Relaxed structures: ZnSnSb2

Biaxial strain was applied to ZnSnSb2 in the (110) plane. Positive strain is tensile. The atoms and the rest of the lattice relaxed, so that the only stress is the imposed one.

ZnSnSb2 (I-42d), relaxed in HSE06 (our DFT code):
{"group": "I-42d", "cell": {"a": 6.325, "c": 12.682}, "sites": [["Sb", "8d", 0.2277, 0.75, 0.125], ["Sn", "4b", 0, 0, 0.5], ["Zn", "4a", 0, 0, 0]]}

ZnSnSb2 (I-42d), relaxed in HSEsol+SOC (our DFT code):
{"group": "I-42d", "cell": {"a": 6.254, "c": 12.544}, "sites": [["Sb", "8d", 0.2261, 0.25, 0.125], ["Sn", "4b", 0, 0, 0.5], ["Zn", "4a", 0, 0, 0]]}

ZnSnSb2 (I-42d), relaxed in LDA (CP2K):
{"group": "I-42d", "cell": {"a": 6.214, "c": 12.461}, "sites": [["Sb", "8d", 0.2238, 0.75, 0.125], ["Sn", "4b", 0, 0, 0.5], ["Zn", "4a", 0, 0, 0]]}

ZnSnSb2 (I-42d), -1% biaxial strain in the (110) plane, relaxed in HSE06 (our DFT code):
{"group": "Fdd2", "cell": {"a": 8.854, "b": 8.999, "c": 12.559}, "sites": [["Sb", "16b", 0.0114, 0.2611, 0.6256], ["Sn", "8a", 0, 0, 0.7493], ["Zn", "8a", 0, 0, 0.2494]]}

ZnSnSb2 (I-42d), -1% biaxial strain in the (110) plane, relaxed in PBEsol (our DFT code):
{"group": "Fdd2", "cell": {"a": 8.783, "b": 8.934, "c": 12.488}, "sites": [["Sb", "16b", 0.0143, 0.2361, 0.3743], ["Sn", "8a", 0, 0, 0.7507], ["Zn", "8a", 0, 0, 0.2508]]}

ZnSnSb2 (I-42d), -1% biaxial strain in the (110) plane, relaxed in r2SCAN (our DFT code):
{"group": "Fdd2", "cell": {"a": 8.837, "b": 8.982, "c": 12.544}, "sites": [["Sb", "16b", 0.0132, 0.263, 0.6256], ["Sn", "8a", 0, 0, 0.7493], ["Zn", "8a", 0, 0, 0.2494]]}

ZnSnSb2 (I-42d), -1% biaxial strain in the (110) plane, relaxed in HSEsol+SOC (our DFT code):
{"group": "Fdd2", "cell": {"a": 8.755, "b": 8.901, "c": 12.418}, "sites": [["Sb", "16b", 0.0122, 0.2381, 0.3743], ["Sn", "8a", 0, 0, 0.7507], ["Zn", "8a", 0, 0, 0.2507]]}

ZnSnSb2 (I-42d), -2% biaxial strain in the (110) plane, relaxed in HSE06 (our DFT code):
{"group": "Fdd2", "cell": {"a": 8.764, "b": 9.059, "c": 12.432}, "sites": [["Sb", "16b", 0.0117, 0.2389, 0.3736], ["Sn", "8a", 0, 0, 0.7515], ["Zn", "8a", 0, 0, 0.2512]]}

ZnSnSb2 (I-42d), -2% biaxial strain in the (110) plane, relaxed in PBEsol (our DFT code):
{"group": "Fdd2", "cell": {"a": 8.694, "b": 9.004, "c": 12.362}, "sites": [["Sb", "16b", 0.0146, 0.2362, 0.3734], ["Sn", "8a", 0, 0, 0.7515], ["Zn", "8a", 0, 0, 0.2516]]}

ZnSnSb2 (I-42d), -2% biaxial strain in the (110) plane, relaxed in r2SCAN (our DFT code):
{"group": "Fdd2", "cell": {"a": 8.748, "b": 9.044, "c": 12.417}, "sites": [["Sb", "16b", 0.0134, 0.2371, 0.3736], ["Sn", "8a", 0, 0, 0.7515], ["Zn", "8a", 0, 0, 0.2512]]}

ZnSnSb2 (I-42d), -2% biaxial strain in the (110) plane, relaxed in HSEsol+SOC (our DFT code):
{"group": "Fdd2", "cell": {"a": 8.667, "b": 8.964, "c": 12.292}, "sites": [["Sb", "16b", 0.0125, 0.2382, 0.3735], ["Sn", "8a", 0, 0, 0.7515], ["Zn", "8a", 0, 0, 0.2514]]}

ZnSnSb2 (I-42d), -3% biaxial strain in the (110) plane, relaxed in HSE06 (our DFT code):
{"group": "Fdd2", "cell": {"a": 8.675, "b": 9.126, "c": 12.305}, "sites": [["Sb", "16b", 0.012, 0.261, 0.6272], ["Sn", "8a", 0, 0, 0.7477], ["Zn", "8a", 0, 0, 0.248]]}

ZnSnSb2 (I-42d), -3% biaxial strain in the (110) plane, relaxed in PBEsol (our DFT code):
{"group": "Fdd2", "cell": {"a": 8.605, "b": 9.081, "c": 12.235}, "sites": [["Sb", "16b", 0.0149, 0.2364, 0.3725], ["Sn", "8a", 0, 0, 0.7524], ["Zn", "8a", 0, 0, 0.2526]]}

ZnSnSb2 (I-42d), -3% biaxial strain in the (110) plane, relaxed in r2SCAN (our DFT code):
{"group": "Fdd2", "cell": {"a": 8.658, "b": 9.112, "c": 12.29}, "sites": [["Sb", "16b", 0.0136, 0.2372, 0.3728], ["Sn", "8a", 0, 0, 0.7524], ["Zn", "8a", 0, 0, 0.252]]}

ZnSnSb2 (I-42d), -3% biaxial strain in the (110) plane, relaxed in HSEsol+SOC (our DFT code):
{"group": "Fdd2", "cell": {"a": 8.578, "b": 9.033, "c": 12.167}, "sites": [["Sb", "16b", 0.0128, 0.2383, 0.3727], ["Sn", "8a", 0, 0, 0.7524], ["Zn", "8a", 0, 0, 0.2523]]}

ZnSnSb2 (I-42d), -3% biaxial strain in the (110) plane, relaxed in LDA (CP2K):
{"group": "Fdd2", "cell": {"a": 8.523, "b": 8.982, "c": 12.091}, "sites": [["Sb", "16b", 0.0137, 0.2627, 0.6273], ["Sn", "8a", 0, 0, 0.7478], ["Zn", "8a", 0, 0, 0.2476]]}

ZnSnSb2 (I-42d), -3% biaxial strain in the (110) plane, other dimensions held, relaxed in HSE06 (our DFT code):
{"group": "Fdd2", "cell": {"a": 8.675, "b": 8.943, "c": 12.305}, "sites": [["Sb", "16b", 0.0124, 0.2617, 0.6264], ["Sn", "8a", 0, 0, 0.7486], ["Zn", "8a", 0, 0, 0.2487]]}

ZnSnSb2 (I-42d), -3% biaxial strain in the (110) plane, other dimensions held, relaxed in PBEsol (our DFT code):
{"group": "Fdd2", "cell": {"a": 8.605, "b": 8.871, "c": 12.235}, "sites": [["Sb", "16b", 0.0151, 0.2357, 0.3735], ["Sn", "8a", 0, 0, 0.7513], ["Zn", "8a", 0, 0, 0.2516]]}

ZnSnSb2 (I-42d), -3% biaxial strain in the (110) plane, other dimensions held, relaxed in r2SCAN (our DFT code):
{"group": "Fdd2", "cell": {"a": 8.658, "b": 8.926, "c": 12.29}, "sites": [["Sb", "16b", 0.014, 0.2365, 0.3737], ["Sn", "8a", 0, 0, 0.7514], ["Zn", "8a", 0, 0, 0.2513]]}

ZnSnSb2 (I-42d), -3% biaxial strain in the (110) plane, other dimensions held, relaxed in HSEsol+SOC (our DFT code):
{"group": "Fdd2", "cell": {"a": 8.578, "b": 8.844, "c": 12.167}, "sites": [["Sb", "16b", 0.0131, 0.2375, 0.3736], ["Sn", "8a", 0, 0, 0.7514], ["Zn", "8a", 0, 0, 0.2514]]}
